Relaxed structures from a DFT study of B on O's site in Y2O3 (Ia-3)

They can include metastable forms and reference structures, such as a clean host or a free molecule. Learned potentials proposed many of the starting structures, and made any amorphous part.

A periodic cell (BO47Y32, charge +1, net moment 2 μB), relaxed in DD-RSH-CAM:
80
Lattice="0 0 -10.6087 0 10.6087 0 10.6087 0 0" pbc="T T T"
Y 7.919 2.268 -10.587
Y 2.684 3.006 -10.595
Y 0.005 5.331 -10.573
Y 2.66 8.268 -10.595
Y 10.596 10.547 -10.581
O 3.814 1.368 -9.571
O 6.79 3.903 -9.557
O 1.47 6.697 -9.565
O 9.134 9.187 -9.579
O 1.04 3.802 -9.251
O 9.572 1.463 -9.248
O 3.941 4.248 -9.154
O 6.355 6.768 -9.241
O 4.252 9.109 -9.234
O 6.662 1.025 -9.15
O 9.223 6.345 -9.112
O 1.381 9.541 -9.115
Y 5.302 2.638 -8.321
Y 10.602 7.944 -8.297
Y 2.354 5.33 -8.009
Y 7.613 5.291 -7.957
Y 2.995 10.595 -7.957
Y 8.249 10.557 -8.005
Y 0.001 2.632 -7.593
Y 5.305 7.942 -7.623
O 1.383 1.02 -6.754
O 9.235 4.239 -6.756
O 3.935 6.36 -6.784
O 6.66 9.534 -6.783
O 4.261 1.482 -6.707
O 6.347 3.797 -6.698
O 1.064 6.803 -6.686
O 9.525 9.1 -6.695
O 8.993 1.312 -6.491
O 1.601 3.982 -6.498
O 6.79 6.668 -6.367
O 3.812 9.218 -6.364
Y 2.68 2.402 -5.395
Y 7.91 2.915 -5.379
Y 0.095 5.305 -5.371
Y 10.5 10.592 -5.377
Y 5.325 5.309 -5.309
Y 2.669 7.625 -5.309
Y 7.931 8.267 -5.308
Y 5.272 10.585 -5.315
B 0.055 2.586 -4.433
O 6.735 1.356 -4.273
O 3.865 3.933 -4.283
O 9.145 6.598 -4.267
O 1.461 9.326 -4.252
O 9.74 3.574 -3.949
O 4.259 6.782 -3.923
O 6.333 9.11 -3.924
O 3.793 1.076 -3.845
O 6.764 4.213 -3.841
O 1.394 6.373 -3.84
O 9.199 9.51 -3.84
Y 5.293 2.64 -3.018
Y 10.602 7.946 -3.012
Y 2.992 5.283 -2.662
Y 7.606 10.597 -2.662
Y 8.289 5.314 -2.631
Y 2.365 10.516 -2.589
Y 5.314 7.929 -2.309
Y 10.597 2.645 -1.99
O 6.708 6.327 -1.514
O 3.922 9.53 -1.497
O 9.201 1.001 -1.415
O 6.33 1.461 -1.399
O 4.264 3.812 -1.403
O 1.392 4.284 -1.414
O 9.553 6.783 -1.392
O 1.067 9.082 -1.377
O 1.508 1.343 -1.09
O 3.833 6.666 -1.05
O 6.784 9.206 -1.054
O 9.09 3.933 -1.032
Y 5.321 5.284 -0.017
Y 7.954 7.595 -0.003
Y 5.3 10.588 -0.005

A periodic cell (BO47Y32, net moment 1 μB), relaxed in DD-RSH-CAM:
80
Lattice="0 0 -10.6087 0 10.6087 0 10.6087 0 0" pbc="T T T"
Y 7.94 2.278 -10.573
Y 2.685 3.014 -10.579
Y 0.009 5.327 -10.559
Y 2.661 8.285 -10.597
Y 10.607 10.566 -10.571
O 3.818 1.377 -9.555
O 1.474 6.713 -9.569
O 9.152 9.182 -9.591
O 6.795 3.909 -9.547
O 6.655 1.029 -9.153
O 9.579 1.465 -9.242
O 1.051 3.815 -9.234
O 3.96 4.258 -9.151
O 6.361 6.78 -9.24
O 4.257 9.119 -9.23
O 9.228 6.358 -9.108
O 1.391 9.549 -9.108
Y 5.312 2.645 -8.297
Y 0.002 7.955 -8.279
Y 2.372 5.348 -8.011
Y 8.24 10.543 -8.022
Y 7.616 5.298 -7.946
Y 3 10.606 -7.938
Y 5.308 7.948 -7.613
Y 10.604 2.644 -7.525
O 9.237 4.289 -6.772
O 3.951 6.371 -6.778
O 6.658 9.529 -6.783
O 1.386 1.01 -6.746
O 4.255 1.492 -6.69
O 6.368 3.803 -6.685
O 1.075 6.801 -6.679
O 9.529 9.114 -6.687
O 8.905 1.289 -6.546
O 1.676 4.011 -6.514
O 6.796 6.676 -6.359
O 3.822 9.226 -6.353
Y 7.997 2.916 -5.352
Y 0.118 5.25 -5.353
Y 10.47 0.082 -5.347
Y 2.628 2.404 -5.35
Y 5.339 5.301 -5.301
Y 2.665 7.63 -5.304
Y 7.952 8.277 -5.304
Y 5.287 10.607 -5.309
B 10.593 2.634 -4.499
O 6.763 1.364 -4.258
O 3.868 3.935 -4.268
O 9.161 6.618 -4.268
O 1.463 9.32 -4.249
O 4.269 6.786 -3.917
O 6.341 9.12 -3.917
O 3.837 1.066 -3.832
O 9.723 3.651 -3.848
O 6.762 4.224 -3.828
O 1.411 6.371 -3.83
O 9.197 9.525 -3.829
Y 5.308 2.646 -3.02
Y 0.002 7.956 -3.027
Y 3.004 5.287 -2.653
Y 7.614 10.606 -2.65
Y 8.325 5.301 -2.641
Y 2.351 10.542 -2.605
Y 5.323 7.937 -2.306
Y 0.006 2.651 -2.007
O 6.72 6.332 -1.515
O 3.924 9.541 -1.497
O 9.207 1.009 -1.405
O 6.34 1.472 -1.391
O 4.276 3.816 -1.394
O 1.407 4.295 -1.4
O 9.571 6.786 -1.393
O 1.071 9.095 -1.378
O 1.52 1.349 -1.058
O 9.091 3.946 -1.001
O 3.844 6.676 -1.041
O 6.786 9.213 -1.041
Y 5.337 5.287 -0.017
Y 7.97 7.592 -0.009
Y 5.295 10.604 -0.006

A periodic cell (BO47Y32, charge -1), relaxed in DD-RSH-CAM:
80
Lattice="0 0 -10.6087 0 10.6087 0 10.6087 0 0" pbc="T T T"
Y 7.947 2.277 -10.572
Y 2.672 3.016 -10.588
Y 0.002 5.318 -10.566
Y 2.656 8.289 -10.598
Y 10.606 10.57 -10.574
O 3.809 1.376 -9.56
O 1.465 6.719 -9.582
O 9.153 9.179 -9.596
O 6.798 3.909 -9.546
O 6.653 1.027 -9.155
O 9.584 1.463 -9.244
O 1.047 3.815 -9.247
O 3.963 4.258 -9.161
O 6.36 6.778 -9.238
O 4.258 9.118 -9.23
O 9.226 6.358 -9.106
O 1.39 9.549 -9.104
Y 5.314 2.646 -8.286
Y 0.002 7.947 -8.264
Y 2.379 5.365 -8.024
Y 8.24 10.536 -8.022
Y 2.997 0.004 -7.926
Y 7.625 5.282 -7.93
Y 5.31 7.947 -7.611
Y 0.003 2.646 -7.533
O 9.253 4.282 -6.779
O 3.96 6.371 -6.782
O 6.651 9.53 -6.786
O 1.381 1.012 -6.741
O 4.267 1.475 -6.701
O 6.372 3.805 -6.687
O 1.097 6.797 -6.685
O 9.509 9.107 -6.693
O 8.91 1.29 -6.572
O 1.718 4 -6.574
O 6.798 6.675 -6.361
O 3.819 9.223 -6.352
Y 5.281 0.007 -5.311
Y 10.446 0.121 -5.323
Y 2.576 2.441 -5.323
Y 8.079 2.891 -5.293
Y 0.16 5.143 -5.296
Y 5.352 5.287 -5.302
Y 2.657 7.624 -5.307
Y 7.959 8.27 -5.3
B 0.006 2.642 -4.486
O 6.756 1.36 -4.253
O 3.879 3.938 -4.274
O 9.154 6.637 -4.261
O 1.462 9.322 -4.245
O 4.272 6.783 -3.917
O 6.338 9.12 -3.916
O 3.835 1.065 -3.828
O 9.655 3.749 -3.83
O 6.744 4.229 -3.815
O 1.421 6.381 -3.82
O 9.189 9.51 -3.825
Y 5.307 2.646 -3.028
Y 10.606 7.949 -3.037
Y 7.627 0.007 -2.658
Y 2.993 5.271 -2.662
Y 8.336 5.296 -2.663
Y 2.346 10.544 -2.612
Y 5.323 7.934 -2.308
Y 10.6 2.653 -2.058
O 6.714 6.338 -1.51
O 3.921 9.542 -1.498
O 9.195 0.998 -1.383
O 6.338 1.476 -1.39
O 4.274 3.811 -1.397
O 1.408 4.311 -1.388
O 9.572 6.789 -1.391
O 1.071 9.097 -1.378
O 1.51 1.355 -1.075
O 9.085 3.944 -0.994
O 3.841 6.675 -1.038
O 6.785 9.215 -1.038
Y 5.294 -0.001 -0.009
Y 5.341 5.285 -0.02
Y 7.971 7.586 -0.011

A periodic cell (BO47Y32, charge -2, net moment 1 μB), relaxed in DD-RSH-CAM:
80
Lattice="0 0 -10.6087 0 10.6087 0 10.6087 0 0" pbc="T T T"
Y 7.943 2.294 -10.592
Y 2.628 3.011 -10.607
Y 10.59 5.33 -10.584
Y 7.945 7.614 -10.599
O 3.83 1.382 -9.583
O 1.468 6.707 -9.572
O 9.131 9.213 -9.581
O 6.772 3.921 -9.539
O 9.56 1.484 -9.234
O 1.023 3.832 -9.234
O 6.352 6.768 -9.217
O 4.272 9.103 -9.248
O 6.677 1.035 -9.147
O 3.922 4.251 -9.129
O 9.212 6.36 -9.094
O 1.394 9.541 -9.142
Y 5.319 2.64 -8.313
Y 0.003 7.951 -8.296
Y 2.307 5.329 -7.979
Y 3.026 10.592 -7.975
Y 8.292 10.588 -7.98
Y 7.625 5.278 -7.929
Y 0.019 2.628 -7.6
Y 5.308 7.941 -7.61
O 1.409 1.036 -6.919
O 3.943 6.34 -6.8
O 6.685 9.529 -6.808
O 4.344 1.409 -6.747
O 6.381 3.795 -6.675
O 9.257 4.234 -6.739
O 1.059 6.781 -6.68
O 9.515 9.076 -6.734
O 9.061 1.347 -6.454
O 1.559 3.962 -6.473
O 6.801 6.666 -6.363
O 3.83 9.196 -6.36
Y 2.731 2.376 -5.388
Y 5.336 5.291 -5.298
Y 2.651 7.585 -5.305
Y 7.982 8.278 -5.314
Y 0.008 10.605 -5.344
Y 5.323 10.591 -5.31
Y 8.037 2.959 -5.249
Y 0.079 5.16 -5.213
O 6.818 1.365 -4.253
O 3.906 3.93 -4.29
O 9.154 6.688 -4.266
O 1.484 9.168 -4.274
B 0.909 1.758 -4.046
O 4.264 6.771 -3.922
O 6.36 9.098 -3.926
O 4.014 1.016 -3.834
O 9.419 3.957 -3.815
O 6.672 4.262 -3.806
O 1.406 6.333 -3.81
O 9.205 9.495 -3.843
Y 5.317 2.634 -3.016
Y 0.009 7.96 -3.025
Y 7.66 0.001 -2.671
Y 2.274 0.069 -2.73
Y 2.981 5.225 -2.678
Y 8.269 5.359 -2.644
Y 5.283 7.96 -2.31
Y 10.539 2.735 -2.21
O 6.645 6.381 -1.459
O 3.925 9.551 -1.49
O 9.165 1.04 -1.398
O 6.345 1.479 -1.387
O 4.258 3.802 -1.384
O 1.378 4.345 -1.389
O 9.54 6.825 -1.369
O 1.042 9.13 -1.396
O 3.801 6.668 -1.055
O 6.793 9.228 -1.053
O 1.459 1.404 -0.996
O 9.039 3.994 -0.97
Y 0.002 0.003 -0.017
Y 5.29 5.303 0
Y 2.64 8.313 -0.035
Y 5.297 10.606 -0.035

A periodic cell (BO47Y32, charge -3), relaxed in DD-RSH-CAM:
80
Lattice="0 0 -10.6087 0 10.6087 0 10.6087 0 0" pbc="T T T"
Y 7.946 2.294 -10.587
Y 2.622 3.015 -10.591
Y 10.584 5.325 -10.575
Y 7.945 7.613 -10.596
O 3.846 1.385 -9.592
O 1.465 6.709 -9.582
O 9.131 9.206 -9.585
O 6.77 3.919 -9.529
O 4.284 9.09 -9.261
O 6.672 1.03 -9.152
O 9.55 1.485 -9.228
O 1.019 3.839 -9.224
O 6.356 6.762 -9.213
O 1.402 9.517 -9.157
O 3.928 4.254 -9.126
O 9.211 6.361 -9.084
Y 5.323 2.636 -8.305
Y 0.008 7.952 -8.289
Y 2.315 5.345 -7.985
Y 3.041 10.586 -7.993
Y 8.284 10.579 -7.983
Y 7.633 5.269 -7.914
Y 0.028 2.615 -7.57
Y 5.311 7.936 -7.608
O 1.414 1.005 -7.033
O 4.357 1.389 -6.76
O 3.952 6.343 -6.799
O 6.679 9.521 -6.809
O 6.391 3.789 -6.669
O 9.263 4.237 -6.716
O 1.075 6.79 -6.681
O 9.503 9.068 -6.748
O 9.012 1.336 -6.478
O 1.595 3.987 -6.503
O 6.807 6.663 -6.363
O 3.832 9.188 -6.364
Y 2.682 2.374 -5.407
Y 0.019 0.056 -5.343
Y 5.34 5.281 -5.295
Y 2.648 7.592 -5.302
Y 7.995 8.277 -5.315
Y 5.316 10.59 -5.31
Y 8.077 2.94 -5.223
Y 0.114 5.094 -5.178
O 3.926 3.935 -4.293
O 9.157 6.685 -4.26
O 1.481 9.184 -4.28
O 6.812 1.362 -4.249
B 0.875 1.819 -4.111
O 4.265 6.769 -3.922
O 6.358 9.094 -3.927
O 4.007 1.008 -3.839
O 9.41 3.97 -3.772
O 6.675 4.261 -3.798
O 1.411 6.34 -3.805
O 9.193 9.487 -3.84
Y 5.307 2.63 -3.027
Y 0.009 7.971 -3.035
Y 2.231 0.132 -2.756
Y 7.67 0.003 -2.674
Y 2.971 5.194 -2.69
Y 8.268 5.367 -2.635
Y 5.273 7.963 -2.312
Y 10.559 2.719 -2.194
O 6.638 6.388 -1.453
O 3.925 9.554 -1.49
O 9.158 1.032 -1.38
O 6.344 1.481 -1.391
O 4.263 3.798 -1.38
O 1.382 4.355 -1.363
O 9.538 6.833 -1.363
O 1.03 9.139 -1.402
O 3.8 6.662 -1.056
O 6.797 9.228 -1.054
O 1.451 1.409 -0.935
O 9.02 4.01 -0.941
Y 2.634 8.317 -0.056
Y 0.003 0.004 -0.002
Y 5.289 5.302 -0.001
Y 5.296 10.607 -0.048

A periodic cell (BO47Y32, charge +1), relaxed in DD-RSH-CAM:
80
Lattice="0 0 -10.6087 0 10.6087 0 10.6087 0 0" pbc="T T T"
Y 5.268 0.02 -10.581
Y 7.931 2.369 -10.583
Y 0.008 5.313 -10.594
Y 0.095 10.595 -10.536
O 3.819 1.408 -9.563
O 6.83 3.934 -9.58
O 1.477 6.721 -9.562
O 9.149 9.249 -9.547
O 9.564 1.507 -9.306
O 1.066 3.846 -9.237
O 6.373 6.795 -9.235
O 4.262 9.143 -9.234
O 6.699 1.081 -9.132
O 3.95 4.282 -9.145
O 9.234 6.379 -9.118
O 1.397 9.58 -9.103
Y 5.32 2.685 -8.311
Y 0.012 7.954 -8.289
Y 3.03 0.024 -7.956
Y 8.309 0.025 -7.967
Y 2.34 5.347 -7.985
Y 7.637 5.319 -7.963
Y 0.029 2.695 -7.631
Y 5.316 7.97 -7.64
O 1.427 1.102 -6.801
O 9.26 4.272 -6.79
O 3.96 6.383 -6.803
O 6.71 9.557 -6.816
O 4.331 1.467 -6.738
O 6.389 3.849 -6.703
O 1.074 6.811 -6.686
O 9.581 9.16 -6.62
O 9.161 1.396 -6.391
O 1.537 3.969 -6.431
O 6.844 6.721 -6.371
O 3.832 9.236 -6.375
Y 5.287 0.019 -5.35
Y 0.101 0.059 -5.399
Y 2.775 2.465 -5.396
Y 7.939 8.279 -5.359
Y 7.983 3.012 -5.309
Y 0.06 5.281 -5.301
Y 5.353 5.342 -5.316
Y 2.68 7.627 -5.322
O 6.768 1.395 -4.278
O 3.926 3.965 -4.308
O 1.486 9.257 -4.287
O 9.173 6.79 -4.233
O 3.953 1.051 -3.856
O 9.537 3.882 -3.923
O 4.271 6.802 -3.932
O 6.379 9.097 -3.947
O 6.72 4.282 -3.836
O 1.419 6.368 -3.818
O 9.302 9.796 -3.505
Y 5.305 2.694 -3.033
Y 0.099 7.893 -2.961
B 9.954 0.244 -2.877
Y 2.291 0.058 -2.676
Y 3.017 5.272 -2.685
Y 8.324 5.325 -2.66
Y 7.319 10.593 -2.641
Y 0.134 2.769 -2.389
Y 5.272 7.93 -2.294
O 9.305 0.784 -1.781
O 6.703 6.369 -1.486
O 3.913 9.596 -1.503
O 6.376 1.516 -1.372
O 4.284 3.837 -1.4
O 1.407 4.334 -1.442
O 9.581 6.787 -1.378
O 1.07 9.118 -1.356
O 9.162 3.869 -1.086
O 3.827 6.694 -1.053
O 1.461 1.431 -1.042
O 6.722 9.224 -1.017
Y 2.667 3.033 -0.007
Y 5.317 5.325 -0.016
Y 7.966 7.626 -0.001
Y 2.67 8.308 -0.009

A periodic cell (BO47Y32, charge +1), relaxed in HSE06:
80
Lattice="0 0 -10.6087 0 10.6087 0 10.6087 0 0" pbc="T T T"
Y 5.27 0.018 -10.578
Y 7.937 2.366 -10.587
Y 0.008 5.306 -10.596
Y 0.096 10.602 -10.538
O 3.811 1.405 -9.569
O 6.835 3.935 -9.583
O 1.483 6.717 -9.567
O 9.147 9.253 -9.555
O 9.573 1.52 -9.304
O 1.068 3.84 -9.239
O 6.37 6.8 -9.238
O 4.262 9.135 -9.235
O 6.698 1.074 -9.126
O 3.954 4.284 -9.139
O 9.239 6.376 -9.115
O 1.395 9.581 -9.097
Y 5.318 2.682 -8.309
Y 0.012 7.955 -8.282
Y 3.026 0.026 -7.955
Y 8.313 0.026 -7.967
Y 2.343 5.346 -7.985
Y 7.64 5.318 -7.965
Y 0.029 2.697 -7.633
Y 5.319 7.973 -7.639
O 1.428 1.109 -6.798
O 9.26 4.279 -6.798
O 3.963 6.378 -6.81
O 6.711 9.565 -6.819
O 4.328 1.47 -6.732
O 6.383 3.841 -6.703
O 1.073 6.814 -6.684
O 9.586 9.152 -6.618
O 9.154 1.399 -6.384
O 1.534 3.973 -6.418
O 6.851 6.719 -6.37
O 3.826 9.239 -6.371
Y 5.287 0.018 -5.351
Y 0.097 0.07 -5.378
Y 2.765 2.46 -5.386
Y 7.946 8.283 -5.354
Y 7.982 3.009 -5.31
Y 0.055 5.287 -5.303
Y 5.355 5.344 -5.317
Y 2.679 7.63 -5.321
O 6.777 1.391 -4.284
O 3.916 3.969 -4.303
O 1.489 9.261 -4.286
O 9.168 6.784 -4.238
O 9.546 3.868 -3.93
O 4.276 6.809 -3.937
O 6.376 9.091 -3.947
O 3.955 1.047 -3.845
O 6.717 4.284 -3.829
O 1.42 6.364 -3.816
O 9.3 9.787 -3.501
Y 5.305 2.694 -3.033
Y 0.098 7.897 -2.962
B 9.939 0.251 -2.88
Y 2.29 0.062 -2.683
Y 3.019 5.275 -2.684
Y 8.322 5.324 -2.661
Y 7.31 10.594 -2.642
Y 0.135 2.756 -2.404
Y 5.27 7.93 -2.298
O 9.305 0.79 -1.775
O 1.408 4.335 -1.455
O 6.701 6.367 -1.495
O 3.917 9.6 -1.508
O 6.372 1.521 -1.371
O 4.29 3.828 -1.397
O 9.586 6.79 -1.377
O 1.064 9.115 -1.353
O 1.465 1.429 -1.05
O 9.154 3.872 -1.087
O 3.821 6.69 -1.05
O 6.73 9.224 -1.013
Y 2.666 3.033 -0.012
Y 5.319 5.322 -0.018
Y 7.972 7.628 -0.003
Y 2.669 8.304 -0.009

A periodic cell (BO47Y32, charge +4, net moment 1 μB), relaxed in HSE06:
80
Lattice="0 0 -10.6087 0 10.6087 0 10.6087 0 0" pbc="T T T"
Y 5.31 0.039 -10.571
Y 7.923 2.362 -10.556
Y 0.033 5.317 -10.552
Y 5.371 5.324 -10.592
Y 7.981 7.644 -10.587
Y 2.765 3.105 -10.528
Y 2.818 8.236 -10.457
Y 10.562 0.007 -10.371
O 3.802 1.399 -9.556
O 6.848 3.933 -9.548
O 1.515 6.699 -9.547
O 9.136 9.266 -9.488
O 9.547 1.545 -9.226
O 1.092 3.825 -9.197
O 6.396 6.812 -9.217
O 4.302 9.131 -9.194
O 1.419 9.552 -9.155
O 6.688 1.067 -9.109
O 3.977 4.289 -9.101
O 9.263 6.369 -9.103
Y 5.355 2.693 -8.292
Y 0.016 7.924 -8.263
Y 3.036 0.011 -7.931
Y 8.262 0.029 -7.902
Y 2.349 5.326 -7.938
Y 7.65 5.318 -7.94
Y 0.021 2.698 -7.576
Y 5.34 7.946 -7.598
O 9.259 4.268 -6.776
O 3.981 6.345 -6.79
O 6.694 9.568 -6.768
O 1.445 1.081 -6.684
O 4.319 1.513 -6.711
O 6.388 3.825 -6.668
O 1.085 6.803 -6.68
O 9.555 9.094 -6.611
O 9.168 1.366 -6.333
O 1.521 3.946 -6.329
O 6.847 6.707 -6.332
O 3.842 9.242 -6.344
Y 2.844 2.418 -5.438
Y 0.053 10.553 -5.413
Y 5.33 0.003 -5.33
Y 7.976 2.998 -5.297
Y 0.032 5.337 -5.332
Y 5.364 5.325 -5.287
Y 2.721 7.577 -5.312
Y 7.912 8.272 -5.324
O 6.761 1.393 -4.252
O 3.875 3.955 -4.255
O 1.555 9.169 -4.289
O 9.157 6.782 -4.221
O 3.85 1.116 -3.878
O 9.62 3.869 -3.93
O 4.31 6.8 -3.896
O 6.398 9.139 -3.903
O 6.743 4.279 -3.795
O 1.419 6.313 -3.794
O 9.435 9.832 -3.498
O 0.521 0.98 -3.403
Y 5.338 2.71 -2.994
Y 0.046 7.848 -3.015
Y 2.461 10.493 -2.793
Y 7.471 0.022 -2.632
B 10.273 0.052 -2.583
Y 3.056 5.313 -2.632
Y 8.309 5.354 -2.639
Y 10.57 2.867 -2.313
Y 5.333 7.931 -2.276
O 0.524 9.75 -1.751
O 9.432 0.887 -1.666
O 1.432 4.218 -1.456
O 6.742 6.384 -1.468
O 6.396 1.511 -1.362
O 4.32 3.841 -1.362
O 3.829 9.505 -1.442
O 9.66 6.821 -1.346
O 9.125 3.91 -1.051
O 3.865 6.684 -1.003
O 6.757 9.256 -1.013

A periodic cell (BO47Y32, charge +5), relaxed in DD-RSH-CAM:
80
Lattice="0 0 -10.6087 0 10.6087 0 10.6087 0 0" pbc="T T T"
Y 5.354 0.011 -10.56
Y 10.564 0.006 -10.592
Y 7.94 2.322 -10.57
Y 2.661 3.048 -10.602
Y 5.307 5.343 -10.577
Y 0.01 5.377 -10.559
Y 7.96 7.636 -10.586
Y 2.67 8.269 -10.522
O 3.797 1.396 -9.597
O 6.806 3.956 -9.555
O 1.483 6.727 -9.503
O 9.132 9.254 -9.545
O 9.565 1.493 -9.208
O 1.026 3.852 -9.219
O 6.362 6.817 -9.202
O 6.699 1.069 -9.114
O 3.909 4.284 -9.108
O 9.232 6.386 -9.095
O 4.233 9.146 -9.095
O 1.365 9.651 -9.084
Y 5.344 2.709 -8.348
Y 10.6 7.956 -8.275
Y 3.03 0.025 -8.051
Y 2.299 5.326 -7.97
Y 7.619 5.319 -7.957
Y 8.262 10.607 -8.001
Y 10.472 2.809 -7.668
Y 5.366 7.881 -7.651
O 4.339 1.518 -6.769
O 9.207 4.279 -6.761
O 3.921 6.414 -6.752
O 6.614 9.537 -6.787
O 6.35 3.833 -6.661
O 9.47 9.088 -6.666
O 1.038 6.751 -6.645
O 9.18 1.385 -6.357
O 1.467 3.813 -6.396
O 6.786 6.678 -6.342
O 1.738 0.605 -6.099
O 3.459 9.501 -6.01
Y 2.931 2.496 -5.517
Y 10.353 10.465 -5.371
Y 5.417 0.022 -5.334
Y 7.945 3.012 -5.291
Y 5.359 5.338 -5.284
Y 10.597 5.307 -5.262
Y 2.651 7.487 -5.271
Y 7.893 8.233 -5.258
B 2.558 10.345 -5.208
O 1.654 9.502 -4.384
O 3.343 0.614 -4.295
O 6.672 1.433 -4.213
O 3.912 3.845 -4.181
O 9.127 6.665 -4.217
O 9.649 3.718 -3.91
O 4.262 6.757 -3.894
O 6.345 9.158 -3.918
O 6.76 4.302 -3.793
O 1.379 6.421 -3.789
O 9.247 9.543 -3.775
Y 5.471 2.851 -2.868
Y 10.557 7.908 -2.913
Y 7.588 0.012 -2.597
Y 3.009 5.339 -2.582
Y 8.303 5.356 -2.596
Y 2.389 10.49 -2.39
Y 5.329 7.946 -2.28
Y 10.502 2.804 -2.121
O 9.214 1.09 -1.468
O 6.697 6.366 -1.465
O 6.342 1.499 -1.351
O 1.373 4.32 -1.44
O 9.559 6.825 -1.358
O 1.088 9.096 -1.368
O 3.967 9.565 -1.392
O 4.269 3.876 -1.346
O 1.479 1.433 -1.217
O 9.118 3.971 -0.99
O 3.825 6.721 -1.012
O 6.795 9.244 -1.03

A periodic cell (BO47Y32, charge +4, atomic moments summing to 0.4 μB), relaxed in r2SCAN:
80
Lattice="0 0 -10.6087 0 10.6087 0 10.6087 0 0" pbc="T T T"
Y 7.915 2.336 -10.595
Y 2.726 3.029 -10.6
Y 0.027 5.263 -10.576
Y 5.33 10.604 -10.584
Y 0.059 0.063 -10.497
Y 2.839 8.187 -10.477
O 3.84 1.364 -9.57
O 6.852 3.907 -9.585
O 1.518 6.659 -9.588
O 9.169 9.245 -9.585
O 9.556 1.52 -9.3
O 1.089 3.797 -9.236
O 6.386 6.788 -9.247
O 4.318 9.094 -9.202
O 1.444 9.528 -9.227
O 6.694 1.036 -9.146
O 3.987 4.268 -9.117
O 9.262 6.342 -9.132
Y 5.346 2.662 -8.315
Y 0.024 7.913 -8.331
Y 2.352 5.285 -7.979
Y 7.655 5.291 -7.973
Y 3.029 10.598 -7.981
Y 8.257 10.579 -8.012
Y 0.013 2.688 -7.655
Y 5.355 7.917 -7.623
O 1.417 1.06 -6.767
O 9.264 4.243 -6.812
O 3.974 6.32 -6.805
O 6.684 9.549 -6.804
O 4.302 1.482 -6.722
O 6.396 3.791 -6.696
O 1.094 6.793 -6.712
O 9.542 9.057 -6.69
O 9.138 1.336 -6.421
O 1.516 3.915 -6.364
O 6.847 6.671 -6.363
O 3.798 9.214 -6.355
Y 2.812 2.37 -5.455
Y 10.573 10.589 -5.547
Y 0.028 5.299 -5.366
Y 2.756 7.526 -5.373
Y 7.924 8.241 -5.353
Y 7.985 2.96 -5.327
Y 5.375 5.28 -5.318
Y 5.304 10.574 -5.339
O 6.762 1.353 -4.296
O 3.856 3.928 -4.301
O 9.123 6.695 -4.249
O 9.662 3.788 -3.961
O 3.834 1.103 -3.862
O 4.318 6.77 -3.949
O 6.392 9.095 -3.946
O 6.741 4.222 -3.834
O 1.432 6.379 -3.85
O 0.527 0.858 -3.56
O 9.431 9.716 -3.641
Y 5.331 2.678 -3.024
Y 10.579 7.738 -2.984
Y 3.055 5.298 -2.668
Y 8.3 5.252 -2.661
Y 7.47 10.588 -2.676
B 10.272 10.557 -2.722
Y 2.47 0.112 -2.514
Y 0.053 2.761 -2.297
Y 5.327 7.903 -2.319
O 0.523 9.625 -1.896
O 9.433 0.78 -1.805
O 1.42 4.298 -1.51
O 6.737 6.336 -1.515
O 6.394 1.472 -1.403
O 4.312 3.806 -1.405
O 9.62 6.74 -1.369
O 3.855 9.495 -1.423
O 9.159 3.827 -1.083
O 6.766 9.214 -1.053
O 1.557 1.438 -1.016
O 3.873 6.651 -1.046
Y 5.366 5.284 -0.017
Y 7.978 7.614 -0.009

A periodic cell (BO47Y32, charge +4, atomic moments summing to 0.4 μB), relaxed in r2SCAN:
80
Lattice="0 0 -10.6087 0 10.6087 0 10.6087 0 0" pbc="T T T"
Y 5.304 0.034 -10.574
Y 7.923 2.367 -10.56
Y 5.375 5.329 -10.595
Y 7.985 7.648 -10.586
Y 2.757 3.083 -10.541
Y 0.028 5.31 -10.547
Y 2.812 8.239 -10.46
Y 10.573 0.019 -10.366
O 3.799 1.394 -9.558
O 6.847 3.937 -9.551
O 1.517 6.694 -9.551
O 9.138 9.272 -9.49
O 9.542 1.552 -9.223
O 1.095 3.815 -9.202
O 6.395 6.816 -9.217
O 4.302 9.126 -9.191
O 6.684 1.058 -9.11
O 3.974 4.287 -9.107
O 9.264 6.367 -9.1
O 1.417 9.549 -9.147
Y 5.355 2.691 -8.29
Y 0.014 7.921 -8.259
Y 3.029 0.011 -7.933
Y 8.257 0.03 -7.9
Y 2.352 5.324 -7.935
Y 7.655 5.318 -7.941
Y 0.024 2.696 -7.582
Y 5.345 7.947 -7.598
O 9.261 4.267 -6.78
O 3.986 6.34 -6.796
O 6.693 9.573 -6.768
O 1.444 1.08 -6.685
O 4.317 1.514 -6.711
O 6.386 3.821 -6.667
O 1.089 6.811 -6.678
O 9.556 9.089 -6.613
O 9.17 1.364 -6.328
O 1.518 3.95 -6.326
O 6.852 6.702 -6.328
O 3.839 9.245 -6.342
Y 2.84 2.423 -5.436
Y 0.059 10.546 -5.416
Y 5.329 0.005 -5.329
Y 7.978 2.995 -5.296
Y 0.027 5.346 -5.336
Y 5.366 5.325 -5.287
Y 2.725 7.58 -5.313
Y 7.916 8.272 -5.318
O 6.765 1.395 -4.253
O 3.873 3.959 -4.258
O 1.557 9.171 -4.288
O 9.159 6.782 -4.219
O 3.855 1.117 -3.88
O 9.62 3.869 -3.934
O 4.311 6.805 -3.899
O 6.394 9.137 -3.903
O 6.737 4.274 -3.79
O 1.42 6.311 -3.795
O 9.433 9.828 -3.499
O 0.523 0.983 -3.408
Y 5.328 2.707 -2.985
Y 0.053 7.847 -3.007
Y 2.469 10.498 -2.79
Y 7.469 0.021 -2.63
B 10.272 0.051 -2.583
Y 3.055 5.311 -2.636
Y 8.3 5.356 -2.643
Y 10.579 2.87 -2.32
Y 5.332 7.931 -2.28
O 9.43 0.891 -1.664
O 0.527 9.75 -1.744
O 1.432 4.231 -1.456
O 6.741 6.385 -1.472
O 6.391 1.514 -1.359
O 4.318 3.842 -1.355
O 3.835 9.505 -1.442
O 9.661 6.82 -1.342
O 9.123 3.914 -1.054
O 3.857 6.682 -1.004
O 6.763 9.255 -1.009
